Relaxed structures: SnSi2

In SnSi2, every Sn atom was replaced by C, Ge or Pb. Each began in the structure of SnSi2, and the atoms and the lattice relaxed within its symmetry.

SnSi2 (P3m1), relaxed in LDA (CP2K):
{"group": "P3m1", "cell": {"a": 4.041, "c": 20.055}, "sites": [["Si", "1a", 0, 0, 0.193], ["Si", "1a", 0, 0, 0.3107], ["Si", "1a", 0, 0, 0.9839], ["Si", "1c", "2/3", "1/3", 0.1586], ["Si", "1c", "2/3", "1/3", 0.3456], ["Si", "1c", "2/3", "1/3", 0.4627], ["Si", "1c", "2/3", "1/3", 0.6934], ["Si", "1c", "2/3", "1/3", 0.8096], ["Sn", "1a", 0, 0, 0.509], ["Sn", "1a", 0, 0, 0.6467], ["Sn", "1a", 0, 0, 0.8565], ["Sn", "1c", "2/3", "1/3", 0.0302]]}

CSi2 (P3m1), unstable to distortion according to a learned potential, relaxed in r2SCAN (VASP):
{"group": "P3m1", "cell": {"a": 3.049, "c": 18.986}, "sites": [["C", "1a", 0, 0, 0.5647], ["C", "1a", 0, 0, 0.6512], ["C", "1a", 0, 0, 0.8462], ["C", "1c", "2/3", "1/3", 0.9791], ["Si", "1a", 0, 0, 0.1809], ["Si", "1a", 0, 0, 0.3172], ["Si", "1a", 0, 0, 0.9461], ["Si", "1c", "2/3", "1/3", 0.0793], ["Si", "1c", "2/3", "1/3", 0.4061], ["Si", "1c", "2/3", "1/3", 0.5298], ["Si", "1c", "2/3", "1/3", 0.6868], ["Si", "1c", "2/3", "1/3", 0.8125]]}

CSi2 (P3m1), unstable to distortion according to a learned potential, relaxed in PBEsol (GPAW):
{"group": "P3m1", "cell": {"a": 3.046, "c": 19.017}, "sites": [["C", "1a", 0, 0, 0.5655], ["C", "1a", 0, 0, 0.6502], ["C", "1a", 0, 0, 0.8463], ["C", "1c", "2/3", "1/3", 0.9795], ["Si", "1a", 0, 0, 0.1819], ["Si", "1a", 0, 0, 0.3159], ["Si", "1a", 0, 0, 0.9462], ["Si", "1c", "2/3", "1/3", 0.0797], ["Si", "1c", "2/3", "1/3", 0.4061], ["Si", "1c", "2/3", "1/3", 0.5297], ["Si", "1c", "2/3", "1/3", 0.6867], ["Si", "1c", "2/3", "1/3", 0.8123]]}

CSi2 (P3m1), unstable to distortion according to a learned potential, relaxed in LDA (CP2K):
{"group": "P3m1", "cell": {"a": 3.018, "c": 18.821}, "sites": [["C", "1a", 0, 0, 0.5652], ["C", "1a", 0, 0, 0.6505], ["C", "1a", 0, 0, 0.8462], ["C", "1c", "2/3", "1/3", 0.9794], ["Si", "1a", 0, 0, 0.1822], ["Si", "1a", 0, 0, 0.3161], ["Si", "1a", 0, 0, 0.9462], ["Si", "1c", "2/3", "1/3", 0.0796], ["Si", "1c", "2/3", "1/3", 0.406], ["Si", "1c", "2/3", "1/3", 0.5296], ["Si", "1c", "2/3", "1/3", 0.6868], ["Si", "1c", "2/3", "1/3", 0.8123]]}

GeSi2 (P3m1), relaxed in r2SCAN (VASP):
{"group": "P3m1", "cell": {"a": 3.879, "c": 19.239}, "sites": [["Ge", "1a", 0, 0, 0.5184], ["Ge", "1a", 0, 0, 0.6464], ["Ge", "1a", 0, 0, 0.8547], ["Ge", "1c", "2/3", "1/3", 0.0227], ["Si", "1a", 0, 0, 0.1886], ["Si", "1a", 0, 0, 0.3119], ["Si", "1a", 0, 0, 0.98], ["Si", "1c", "2/3", "1/3", 0.1483], ["Si", "1c", "2/3", "1/3", 0.3526], ["Si", "1c", "2/3", "1/3", 0.4757], ["Si", "1c", "2/3", "1/3", 0.689], ["Si", "1c", "2/3", "1/3", 0.8117]]}

GeSi2 (P3m1), relaxed in LDA (CP2K):
{"group": "P3m1", "cell": {"a": 3.838, "c": 19.031}, "sites": [["Ge", "1a", 0, 0, 0.5186], ["Ge", "1a", 0, 0, 0.6462], ["Ge", "1a", 0, 0, 0.8547], ["Ge", "1c", "2/3", "1/3", 0.0225], ["Si", "1a", 0, 0, 0.1885], ["Si", "1a", 0, 0, 0.3121], ["Si", "1a", 0, 0, 0.9799], ["Si", "1c", "2/3", "1/3", 0.1481], ["Si", "1c", "2/3", "1/3", 0.3528], ["Si", "1c", "2/3", "1/3", 0.4761], ["Si", "1c", "2/3", "1/3", 0.6888], ["Si", "1c", "2/3", "1/3", 0.8117]]}

PbSi2 (P3m1), relaxed in r2SCAN (VASP):
{"group": "P3m1", "cell": {"a": 4.164, "c": 20.861}, "sites": [["Pb", "1a", 0, 0, 0.5043], ["Pb", "1a", 0, 0, 0.6464], ["Pb", "1a", 0, 0, 0.8583], ["Pb", "1c", "2/3", "1/3", 0.0343], ["Si", "1a", 0, 0, 0.1953], ["Si", "1a", 0, 0, 0.3095], ["Si", "1a", 0, 0, 0.9855], ["Si", "1c", "2/3", "1/3", 0.1634], ["Si", "1c", "2/3", "1/3", 0.3425], ["Si", "1c", "2/3", "1/3", 0.4559], ["Si", "1c", "2/3", "1/3", 0.6967], ["Si", "1c", "2/3", "1/3", 0.808]]}

PbSi2 (P3m1), relaxed in PBEsol (GPAW):
{"group": "P3m1", "cell": {"a": 4.149, "c": 20.761}, "sites": [["Pb", "1a", 0, 0, 0.5042], ["Pb", "1a", 0, 0, 0.6458], ["Pb", "1a", 0, 0, 0.8589], ["Pb", "1c", "2/3", "1/3", 0.0354], ["Si", "1a", 0, 0, 0.1951], ["Si", "1a", 0, 0, 0.3096], ["Si", "1a", 0, 0, 0.986], ["Si", "1c", "2/3", "1/3", 0.1646], ["Si", "1c", "2/3", "1/3", 0.3411], ["Si", "1c", "2/3", "1/3", 0.4551], ["Si", "1c", "2/3", "1/3", 0.6962], ["Si", "1c", "2/3", "1/3", 0.8082]]}

PbSi2 (P3m1), relaxed in LDA (CP2K):
{"group": "P3m1", "cell": {"a": 4.091, "c": 20.373}, "sites": [["Pb", "1a", 0, 0, 0.5061], ["Pb", "1a", 0, 0, 0.6461], ["Pb", "1a", 0, 0, 0.8577], ["Pb", "1c", "2/3", "1/3", 0.0331], ["Si", "1a", 0, 0, 0.1944], ["Si", "1a", 0, 0, 0.3102], ["Si", "1a", 0, 0, 0.9851], ["Si", "1c", "2/3", "1/3", 0.1623], ["Si", "1c", "2/3", "1/3", 0.3431], ["Si", "1c", "2/3", "1/3", 0.4584], ["Si", "1c", "2/3", "1/3", 0.695], ["Si", "1c", "2/3", "1/3", 0.8085]]}

PbSi2 (P3m1), held on the lattice of SnSi2, relaxed in r2SCAN (VASP):
{"group": "P3m1", "cell": {"a": 4.096, "c": 20.367}, "sites": [["Pb", "1a", 0, 0, 0.5044], ["Pb", "1a", 0, 0, 0.6457], ["Pb", "1a", 0, 0, 0.8588], ["Pb", "1c", "2/3", "1/3", 0.0352], ["Si", "1a", 0, 0, 0.1946], ["Si", "1a", 0, 0, 0.3098], ["Si", "1a", 0, 0, 0.9859], ["Si", "1c", "2/3", "1/3", 0.1643], ["Si", "1c", "2/3", "1/3", 0.3415], ["Si", "1c", "2/3", "1/3", 0.4558], ["Si", "1c", "2/3", "1/3", 0.696], ["Si", "1c", "2/3", "1/3", 0.8082]]}

PbSi2 (P3m1), held on the lattice of SnSi2, relaxed in PBEsol (GPAW):
{"group": "P3m1", "cell": {"a": 4.086, "c": 20.284}, "sites": [["Pb", "1a", 0, 0, 0.5041], ["Pb", "1a", 0, 0, 0.6451], ["Pb", "1a", 0, 0, 0.8593], ["Pb", "1c", "2/3", "1/3", 0.0363], ["Si", "1a", 0, 0, 0.1944], ["Si", "1a", 0, 0, 0.3099], ["Si", "1a", 0, 0, 0.9865], ["Si", "1c", "2/3", "1/3", 0.1656], ["Si", "1c", "2/3", "1/3", 0.3399], ["Si", "1c", "2/3", "1/3", 0.4548], ["Si", "1c", "2/3", "1/3", 0.6955], ["Si", "1c", "2/3", "1/3", 0.8084]]}

PbSi2 (P3m1), held on the lattice of SnSi2, relaxed in LDA (CP2K):
{"group": "P3m1", "cell": {"a": 4.041, "c": 20.054}, "sites": [["Pb", "1a", 0, 0, 0.506], ["Pb", "1a", 0, 0, 0.6455], ["Pb", "1a", 0, 0, 0.8581], ["Pb", "1c", "2/3", "1/3", 0.0339], ["Si", "1a", 0, 0, 0.194], ["Si", "1a", 0, 0, 0.3103], ["Si", "1a", 0, 0, 0.9855], ["Si", "1c", "2/3", "1/3", 0.163], ["Si", "1c", "2/3", "1/3", 0.3424], ["Si", "1c", "2/3", "1/3", 0.4581], ["Si", "1c", "2/3", "1/3", 0.6946], ["Si", "1c", "2/3", "1/3", 0.8086]]}
